Relaxed structures: Pd3AuSn2

In Pd3AuSn2, every Pd atom was replaced by Ni, Cu or Ag. Each began in the structure of Pd3AuSn2, and the atoms and the lattice relaxed within its symmetry.

Pd3AuSn2 (P-3m1), relaxed in r2SCAN (our DFT code):
{"group": "P-3m1", "cell": {"a": 4.57, "c": 5.745}, "sites": [["Au", "1b", 0, 0, 0.5], ["Pd", "1a", 0, 0, 0], ["Pd", "2d", "1/3", "2/3", 0.2824], ["Sn", "2d", "1/3", "2/3", 0.7872]]}

Pd3AuSn2 (P-3m1), relaxed in PBEsol (our DFT code):
{"group": "P-3m1", "cell": {"a": 4.543, "c": 5.693}, "sites": [["Au", "1b", 0, 0, 0.5], ["Pd", "1a", 0, 0, 0], ["Pd", "2d", "1/3", "2/3", 0.288], ["Sn", "2d", "1/3", "2/3", 0.7901]]}

Pd3AuSn2 (P-3m1), relaxed in AM05 (VASP):
{"group": "P-3m1", "cell": {"a": 4.529, "c": 5.686}, "sites": [["Au", "1b", 0, 0, 0.5], ["Pd", "1a", 0, 0, 0], ["Pd", "2d", "1/3", "2/3", 0.2858], ["Sn", "2d", "1/3", "2/3", 0.7889]]}

Pd3AuSn2 (P-3m1), relaxed in MS0 (VASP):
{"group": "P-3m1", "cell": {"a": 4.528, "c": 5.681}, "sites": [["Au", "1b", 0, 0, 0.5], ["Pd", "1a", 0, 0, 0], ["Pd", "2d", "1/3", "2/3", 0.2825], ["Sn", "2d", "1/3", "2/3", 0.7868]]}

Pd3AuSn2 (P-3m1), relaxed in HISS (our DFT code):
{"group": "P-3m1", "cell": {"a": 4.54, "c": 5.731}, "sites": [["Au", "1b", 0, 0, 0.5], ["Pd", "1a", 0, 0, 0], ["Pd", "2d", "1/3", "2/3", 0.2728], ["Sn", "2d", "1/3", "2/3", 0.7818]]}

Pd3AuSn2 (P-3m1), relaxed in HSE06 (our DFT code):
{"group": "P-3m1", "cell": {"a": 4.556, "c": 5.746}, "sites": [["Au", "1b", 0, 0, 0.5], ["Pd", "1a", 0, 0, 0], ["Pd", "2d", "1/3", "2/3", 0.2727], ["Sn", "2d", "1/3", "2/3", 0.7817]]}

Pd3AuSn2 (P-3m1), relaxed in LDA (SIESTA):
{"group": "P-3m1", "cell": {"a": 4.527, "c": 5.634}, "sites": [["Au", "1b", 0, 0, 0.5], ["Pd", "1a", 0, 0, 0], ["Pd", "2d", "1/3", "2/3", 0.292], ["Sn", "2d", "1/3", "2/3", 0.7928]]}

Ni3AuSn2 (P-3m1), relaxed in r2SCAN (our DFT code):
{"group": "P-3m1", "cell": {"a": 4.335, "c": 5.452}, "sites": [["Au", "1b", 0, 0, 0.5], ["Ni", "1a", 0, 0, 0], ["Ni", "2d", "1/3", "2/3", 0.2762], ["Sn", "2d", "1/3", "2/3", 0.7931]]}

Ni3AuSn2 (P-3m1), relaxed in PBEsol (our DFT code):
{"group": "P-3m1", "cell": {"a": 4.321, "c": 5.412}, "sites": [["Au", "1b", 0, 0, 0.5], ["Ni", "1a", 0, 0, 0], ["Ni", "2d", "1/3", "2/3", 0.2774], ["Sn", "2d", "1/3", "2/3", 0.7921]]}

Ni3AuSn2 (P-3m1), relaxed in AM05 (VASP):
{"group": "P-3m1", "cell": {"a": 4.312, "c": 5.403}, "sites": [["Au", "1b", 0, 0, 0.5], ["Ni", "1a", 0, 0, 0], ["Ni", "2d", "1/3", "2/3", 0.2779], ["Sn", "2d", "1/3", "2/3", 0.7921]]}

Ni3AuSn2 (P-3m1), relaxed in MS0 (VASP):
{"group": "P-3m1", "cell": {"a": 4.316, "c": 5.357}, "sites": [["Au", "1b", 0, 0, 0.5], ["Ni", "1a", 0, 0, 0], ["Ni", "2d", "1/3", "2/3", 0.2831], ["Sn", "2d", "1/3", "2/3", 0.7933]]}

Ni3AuSn2 (P-3m1), relaxed in HISS (our DFT code):
{"group": "P-3m1", "cell": {"a": 4.303, "c": 5.407}, "sites": [["Au", "1b", 0, 0, 0.5], ["Ni", "1a", 0, 0, 0], ["Ni", "2d", "1/3", "2/3", 0.2758], ["Sn", "2d", "1/3", "2/3", 0.7931]]}

Ni3AuSn2 (P-3m1), relaxed in HSE06 (our DFT code):
{"group": "P-3m1", "cell": {"a": 4.342, "c": 5.397}, "sites": [["Au", "1b", 0, 0, 0.5], ["Ni", "1a", 0, 0, 0], ["Ni", "2d", "1/3", "2/3", 0.277], ["Sn", "2d", "1/3", "2/3", 0.7923]]}

Ni3AuSn2 (P-3m1), relaxed in LDA (SIESTA):
{"group": "P-3m1", "cell": {"a": 4.304, "c": 5.379}, "sites": [["Au", "1b", 0, 0, 0.5], ["Ni", "1a", 0, 0, 0], ["Ni", "2d", "1/3", "2/3", 0.2796], ["Sn", "2d", "1/3", "2/3", 0.7931]]}

Cu3AuSn2 (P-3m1), unstable to distortion according to a learned potential, relaxed in PBEsol (our DFT code):
{"group": "P-3m1", "cell": {"a": 4.551, "c": 5.418}, "sites": [["Au", "1b", 0, 0, 0.5], ["Cu", "1a", 0, 0, 0], ["Cu", "2d", "1/3", "2/3", 0.3159], ["Sn", "2d", "1/3", "2/3", 0.8082]]}

Cu3AuSn2 (P-3m1), unstable to distortion according to a learned potential, relaxed in AM05 (VASP):
{"group": "P-3m1", "cell": {"a": 4.539, "c": 5.429}, "sites": [["Au", "1b", 0, 0, 0.5], ["Cu", "1a", 0, 0, 0], ["Cu", "2d", "1/3", "2/3", 0.3166], ["Sn", "2d", "1/3", "2/3", 0.8084]]}

Cu3AuSn2 (P-3m1), unstable to distortion according to a learned potential, relaxed in MS0 (VASP):
{"group": "P-3m1", "cell": {"a": 4.522, "c": 5.397}, "sites": [["Au", "1b", 0, 0, 0.5], ["Cu", "1a", 0, 0, 0], ["Cu", "2d", "1/3", "2/3", 0.316], ["Sn", "2d", "1/3", "2/3", 0.8082]]}

Cu3AuSn2 (P-3m1), unstable to distortion according to a learned potential, relaxed in HISS (our DFT code):
{"group": "P-3m1", "cell": {"a": 4.617, "c": 5.426}, "sites": [["Au", "1b", 0, 0, 0.5], ["Cu", "1a", 0, 0, 0], ["Cu", "2d", "1/3", "2/3", 0.3187], ["Sn", "2d", "1/3", "2/3", 0.8113]]}

Cu3AuSn2 (P-3m1), unstable to distortion according to a learned potential, relaxed in HSE06 (our DFT code):
{"group": "P-3m1", "cell": {"a": 4.634, "c": 5.435}, "sites": [["Au", "1b", 0, 0, 0.5], ["Cu", "1a", 0, 0, 0], ["Cu", "2d", "1/3", "2/3", 0.3194], ["Sn", "2d", "1/3", "2/3", 0.8118]]}

Cu3AuSn2 (P-3m1), unstable to distortion according to a learned potential, relaxed in LDA (SIESTA):
{"group": "P-3m1", "cell": {"a": 4.508, "c": 5.417}, "sites": [["Au", "1b", 0, 0, 0.5], ["Cu", "1a", 0, 0, 0], ["Cu", "2d", "1/3", "2/3", 0.3172], ["Sn", "2d", "1/3", "2/3", 0.8081]]}

Ag3AuSn2 (P-3m1), unstable to distortion according to a learned potential, relaxed in PBEsol (our DFT code):
{"group": "P-3m1", "cell": {"a": 4.758, "c": 5.933}, "sites": [["Ag", "1a", 0, 0, 0], ["Ag", "2d", "1/3", "2/3", 0.3355], ["Au", "1b", 0, 0, 0.5], ["Sn", "2d", "1/3", "2/3", 0.8151]]}

Ag3AuSn2 (P-3m1), unstable to distortion according to a learned potential, relaxed in AM05 (VASP):
{"group": "P-3m1", "cell": {"a": 4.755, "c": 5.921}, "sites": [["Ag", "1a", 0, 0, 0], ["Ag", "2d", "1/3", "2/3", 0.3346], ["Au", "1b", 0, 0, 0.5], ["Sn", "2d", "1/3", "2/3", 0.8147]]}

Ag3AuSn2 (P-3m1), unstable to distortion according to a learned potential, relaxed in MS0 (VASP):
{"group": "P-3m1", "cell": {"a": 4.75, "c": 5.953}, "sites": [["Ag", "1a", 0, 0, 0], ["Ag", "2d", "1/3", "2/3", 0.3336], ["Au", "1b", 0, 0, 0.5], ["Sn", "2d", "1/3", "2/3", 0.8122]]}

Ag3AuSn2 (P-3m1), unstable to distortion according to a learned potential, relaxed in HISS (our DFT code):
{"group": "P-3m1", "cell": {"a": 4.864, "c": 5.888}, "sites": [["Ag", "1a", 0, 0, 0], ["Ag", "2d", "1/3", "2/3", 0.3336], ["Au", "1b", 0, 0, 0.5], ["Sn", "2d", "1/3", "2/3", 0.8184]]}

Ag3AuSn2 (P-3m1), unstable to distortion according to a learned potential, relaxed in HSE06 (our DFT code):
{"group": "P-3m1", "cell": {"a": 4.874, "c": 5.897}, "sites": [["Ag", "1a", 0, 0, 0], ["Ag", "2d", "1/3", "2/3", 0.3348], ["Au", "1b", 0, 0, 0.5], ["Sn", "2d", "1/3", "2/3", 0.8195]]}

Ag3AuSn2 (P-3m1), unstable to distortion according to a learned potential, relaxed in LDA (SIESTA):
{"group": "P-3m1", "cell": {"a": 4.739, "c": 5.857}, "sites": [["Ag", "1a", 0, 0, 0], ["Ag", "2d", "1/3", "2/3", 0.3317], ["Au", "1b", 0, 0, 0.5], ["Sn", "2d", "1/3", "2/3", 0.8139]]}

Ag3AuSn2 (P-3m1), held on the lattice of Pd3AuSn2, relaxed in r2SCAN (our DFT code):
{"group": "P-3m1", "cell": {"a": 4.571, "c": 5.745}, "sites": [["Ag", "1a", 0, 0, 0], ["Ag", "2d", "1/3", "2/3", 0.3292], ["Au", "1b", 0, 0, 0.5], ["Sn", "2d", "1/3", "2/3", 0.8151]]}

Ag3AuSn2 (P-3m1), held on the lattice of Pd3AuSn2, relaxed in PBEsol (our DFT code):
{"group": "P-3m1", "cell": {"a": 4.543, "c": 5.693}, "sites": [["Ag", "1a", 0, 0, 0], ["Ag", "2d", "1/3", "2/3", 0.3287], ["Au", "1b", 0, 0, 0.5], ["Sn", "2d", "1/3", "2/3", 0.8152]]}

Ag3AuSn2 (P-3m1), held on the lattice of Pd3AuSn2, relaxed in AM05 (VASP):
{"group": "P-3m1", "cell": {"a": 4.529, "c": 5.686}, "sites": [["Ag", "1a", 0, 0, 0], ["Ag", "2d", "1/3", "2/3", 0.3279], ["Au", "1b", 0, 0, 0.5], ["Sn", "2d", "1/3", "2/3", 0.8145]]}

Ag3AuSn2 (P-3m1), held on the lattice of Pd3AuSn2, relaxed in MS0 (VASP):
{"group": "P-3m1", "cell": {"a": 4.53, "c": 5.678}, "sites": [["Ag", "1a", 0, 0, 0], ["Ag", "2d", "1/3", "2/3", 0.3265], ["Au", "1b", 0, 0, 0.5], ["Sn", "2d", "1/3", "2/3", 0.8133]]}

Ag3AuSn2 (P-3m1), held on the lattice of Pd3AuSn2, relaxed in HISS (our DFT code):
{"group": "P-3m1", "cell": {"a": 4.54, "c": 5.731}, "sites": [["Ag", "1a", 0, 0, 0], ["Ag", "2d", "1/3", "2/3", 0.3264], ["Au", "1b", 0, 0, 0.5], ["Sn", "2d", "1/3", "2/3", 0.8128]]}

Ag3AuSn2 (P-3m1), held on the lattice of Pd3AuSn2, relaxed in HSE06 (our DFT code):
{"group": "P-3m1", "cell": {"a": 4.556, "c": 5.746}, "sites": [["Ag", "1a", 0, 0, 0], ["Ag", "2d", "1/3", "2/3", 0.3285], ["Au", "1b", 0, 0, 0.5], ["Sn", "2d", "1/3", "2/3", 0.8149]]}

Ag3AuSn2 (P-3m1), held on the lattice of Pd3AuSn2, relaxed in LDA (SIESTA):
{"group": "P-3m1", "cell": {"a": 4.527, "c": 5.634}, "sites": [["Ag", "1a", 0, 0, 0], ["Ag", "2d", "1/3", "2/3", 0.329], ["Au", "1b", 0, 0, 0.5], ["Sn", "2d", "1/3", "2/3", 0.816]]}
